Relaxed structures: Ga2SeS

Sheets with different numbers of (0001) layers were taken from layered Ga2SeS, stacked as in the bulk. Each sheet stands free in vacuum, and its atoms and in-plane lattice relaxed.

A sheet of Ga2SeS (P-3m1), 1 layer, relaxed in PBE+D3(BJ) (VASP):
4
Lattice="3.6801 0 0 -1.84 3.187 0 0 0 17.7344" pbc="T T F"
S 1.84 1.062 6.505
Ga 0 2.125 7.557
Ga 0 2.125 10.005
Se 1.84 1.062 11.231

A sheet of Ga2SeS (P-3m1), 2 layers, relaxed in PBE+D3(BJ) (VASP):
8
Lattice="3.6789 0 0 -1.8395 3.1861 0 0 0 25.6342" pbc="T T F"
S 1.839 1.062 6.499
Ga 0 2.124 7.551
Ga 0 2.124 9.998
Se 1.839 1.062 11.221
Se 0 2.124 14.413
Ga 1.839 1.062 15.636
Ga 1.839 1.062 18.083
S 0 2.124 19.135

A sheet of Ga2SeS (P-3m1), 4 layers, relaxed in PBE+D3(BJ) (VASP):
16
Lattice="3.6805 0 0 -1.8402 3.1874 0 0 0 41.3243" pbc="T T F"
S 1.84 1.062 6.511
Ga 0 2.125 7.562
Ga 0 2.125 10.009
Se 1.84 1.062 11.232
Se 0 2.125 14.412
Ga 1.84 1.062 15.634
Ga 1.84 1.062 18.08
S 0 2.125 19.125
S 1.84 1.062 22.199
Ga 0 2.125 23.245
Ga 0 2.125 25.69
Se 1.84 1.062 26.912
Se 0 2.125 30.093
Ga 1.84 1.062 31.315
Ga 1.84 1.062 33.762
S 0 2.125 34.813
